Relaxed structures: CuCrHfSe4

A uniaxial stress strained CuCrHfSe4 along [001]. Positive strain is tensile. Indices refer to the conventional cell of the ordered crystal (P2/m). The atoms and the rest of the lattice relaxed, so that the only stress is the imposed one.

CuCrHfSe4 (P2/m), spin-polarized, relaxed in SCAN (VASP):
{"group": "P2/m", "cell": {"a": 6.342, "b": 3.723, "c": 12.119, "beta": 90.8}, "sites": [["Cr", "2m", 0.0173, 0, 0.7544], ["Cu", "1c", 0, 0, 0.5], ["Cu", "1e", 0.5, 0.5, 0], ["Hf", "2n", 0.4877, 0.5, 0.7474], ["Se", "2m", 0.3183, 0, 0.1275], ["Se", "2m", 0.3295, 0, 0.6178], ["Se", "2n", 0.1489, 0.5, 0.3646], ["Se", "2n", 0.1674, 0.5, 0.8773]]}

CuCrHfSe4 (P2/m), -2% uniaxial strain along [001], spin-polarized, relaxed in PBEsol (VASP):
{"group": "P2/m", "cell": {"a": 6.275, "b": 3.688, "c": 11.677, "beta": 90.01}, "sites": [["Cr", "2m", 0.0268, 0, 0.2466], ["Cu", "1c", 0, 0, 0.5], ["Cu", "1e", 0.5, 0.5, 0], ["Hf", "2n", 0.4817, 0.5, 0.2525], ["Se", "2m", 0.3148, 0, 0.8745], ["Se", "2m", 0.337, 0, 0.3906], ["Se", "2n", 0.1438, 0.5, 0.6351], ["Se", "2n", 0.1581, 0.5, 0.117]]}

CuCrHfSe4 (P2/m), -1% uniaxial strain along [001], spin-polarized, relaxed in PBEsol (VASP):
{"group": "P2/m", "cell": {"a": 6.251, "b": 3.681, "c": 11.796, "beta": 90.12}, "sites": [["Cr", "2m", 0.0264, 0, 0.7533], ["Cu", "1c", 0, 0, 0.5], ["Cu", "1e", 0.5, 0.5, 0], ["Hf", "2n", 0.4821, 0.5, 0.748], ["Se", "2m", 0.3145, 0, 0.1255], ["Se", "2m", 0.3366, 0, 0.6106], ["Se", "2n", 0.1441, 0.5, 0.3649], ["Se", "2n", 0.158, 0.5, 0.8825]]}

CuCrHfSe4 (P2/m), +1% uniaxial strain along [001], spin-polarized, relaxed in PBEsol (VASP):
{"group": "P2/m", "cell": {"a": 6.205, "b": 3.667, "c": 12.034, "beta": 90.46}, "sites": [["Cr", "2m", 0.026, 0, 0.7532], ["Cu", "1c", 0, 0, 0.5], ["Cu", "1e", 0.5, 0.5, 0], ["Hf", "2n", 0.4837, 0.5, 0.7491], ["Se", "2m", 0.3132, 0, 0.1255], ["Se", "2m", 0.3357, 0, 0.6131], ["Se", "2n", 0.1446, 0.5, 0.3647], ["Se", "2n", 0.1587, 0.5, 0.8814]]}

CuCrHfSe4 (P2/m), +2% uniaxial strain along [001], spin-polarized, relaxed in PBEsol (VASP):
{"group": "P2/m", "cell": {"a": 6.183, "b": 3.661, "c": 12.154, "beta": 90.62}, "sites": [["Cr", "2m", 0.0254, 0, 0.7532], ["Cu", "1c", 0, 0, 0.5], ["Cu", "1e", 0.5, 0.5, 0], ["Hf", "2n", 0.4843, 0.5, 0.7496], ["Se", "2m", 0.3129, 0, 0.1254], ["Se", "2m", 0.3348, 0, 0.6144], ["Se", "2n", 0.1451, 0.5, 0.3646], ["Se", "2n", 0.1587, 0.5, 0.8807]]}

CuCrHfSe4 (P2/m), +2% uniaxial strain along [001], spin-polarized, relaxed in SCAN (VASP):
{"group": "P2/m", "cell": {"a": 6.308, "b": 3.715, "c": 12.359, "beta": 91.55}, "sites": [["Cr", "2m", 0.0205, 0, 0.7539], ["Cu", "1c", 0, 0, 0.5], ["Cu", "1e", 0.5, 0.5, 0], ["Hf", "2n", 0.4932, 0.5, 0.7478], ["Se", "2m", 0.3124, 0, 0.1287], ["Se", "2m", 0.3297, 0, 0.6198], ["Se", "2n", 0.1475, 0.5, 0.3641], ["Se", "2n", 0.1734, 0.5, 0.8757]]}

CuCrHfSe4 (P2/m), +2% uniaxial strain along [001], other dimensions held, spin-polarized, relaxed in PBEsol (VASP):
{"group": "P2/m", "cell": {"a": 6.228, "b": 3.675, "c": 12.154, "beta": 90.27}, "sites": [["Cr", "2m", 0.024, 0, 0.7535], ["Cu", "1c", 0, 0, 0.5], ["Cu", "1e", 0.5, 0.5, 0], ["Hf", "2n", 0.4826, 0.5, 0.7491], ["Se", "2m", 0.3157, 0, 0.1263], ["Se", "2m", 0.3335, 0, 0.6146], ["Se", "2n", 0.145, 0.5, 0.3639], ["Se", "2n", 0.1584, 0.5, 0.8805]]}
